Relaxed structures: Si2CSn

Hydrostatic pressure was applied to Si2CSn. The atoms and the lattice relaxed at each pressure.

Si2CSn (Pmm2), unstable to distortion according to a learned potential, relaxed in PBEsol (GPAW):
{"group": "Pmm2", "cell": {"a": 3.217, "b": 3.921, "c": 5.463}, "sites": [["C", "1d", 0.5, 0.5, 0.0221], ["Si", "1a", 0, 0, 0.4436], ["Si", "1b", 0, 0.5, 0.2091], ["Sn", "1c", 0.5, 0, 0.8252]]}

Si2CSn (Pmm2), at 2.5 GPa, relaxed in PBEsol (GPAW):
{"group": "Pmm2", "cell": {"a": 3.189, "b": 3.902, "c": 5.413}, "sites": [["C", "1d", 0.5, 0.5, 0.0208], ["Si", "1a", 0, 0, 0.4435], ["Si", "1b", 0, 0.5, 0.2099], ["Sn", "1c", 0.5, 0, 0.8258]]}

Si2CSn (Pmm2), at 5 GPa, relaxed in PBEsol (GPAW):
{"group": "Pmm2", "cell": {"a": 3.163, "b": 3.886, "c": 5.366}, "sites": [["C", "1d", 0.5, 0.5, 0.0196], ["Si", "1a", 0, 0, 0.4432], ["Si", "1b", 0, 0.5, 0.2106], ["Sn", "1c", 0.5, 0, 0.8265]]}

Si2CSn (Pmm2), at 10 GPa, relaxed in PBEsol (GPAW):
{"group": "Pmm2", "cell": {"a": 3.115, "b": 3.868, "c": 5.273}, "sites": [["C", "1d", 0.5, 0.5, 0.0172], ["Si", "1a", 0, 0, 0.4422], ["Si", "1b", 0, 0.5, 0.2122], ["Sn", "1c", 0.5, 0, 0.8284]]}
